Relaxed structures: WGe2

Films of WGe2 with (001) faces were cut to different thicknesses. Each has the bulk's composition, and bare surfaces. The in-plane lattice was held at the bulk's, and all atoms relaxed.

The (001) surface of WGe2 (I4/mmm), 4.1 Å film, relaxed in PBE (GPAW):
3
Lattice="3.3414 0 0 0 3.3414 0 0 0 15.6956" pbc="T T F"
Ge 0 0 6.519
W 1.671 1.671 7.848
Ge 0 0 9.177

The (001) surface of WGe2 (I4/mmm), 8.3 Å film, relaxed in PBE (GPAW):
6
Lattice="3.3414 0 0 0 3.3414 0 0 0 19.8424" pbc="T T F"
Ge 0 0 6.464
W 1.671 1.671 7.918
Ge 0 0 9.181
Ge 1.671 1.671 10.662
W 0 0 11.925
Ge 1.671 1.671 13.379

The (001) surface of WGe2 (I4/mmm), 12.4 Å film, relaxed in PBE (GPAW):
9
Lattice="3.3414 0 0 0 3.3414 0 0 0 23.9892" pbc="T T F"
Ge 0 0 6.45
W 1.671 1.671 7.891
Ge 0 0 9.161
Ge 1.671 1.671 10.638
W 0 0 11.995
Ge 1.671 1.671 13.352
Ge 0 0 14.828
W 1.671 1.671 16.098
Ge 0 0 17.539

The (001) surface of WGe2 (I4/mmm), 16.6 Å film, relaxed in PBE (GPAW):
12
Lattice="3.3414 0 0 0 3.3414 0 0 0 28.136" pbc="T T F"
Ge 0 0 6.442
W 1.671 1.671 7.901
Ge 0 0 9.16
Ge 1.671 1.671 10.637
W 0 0 11.991
Ge 1.671 1.671 13.339
Ge 0 0 14.797
W 1.671 1.671 16.145
Ge 0 0 17.499
Ge 1.671 1.671 18.976
W 0 0 20.235
Ge 1.671 1.671 21.694
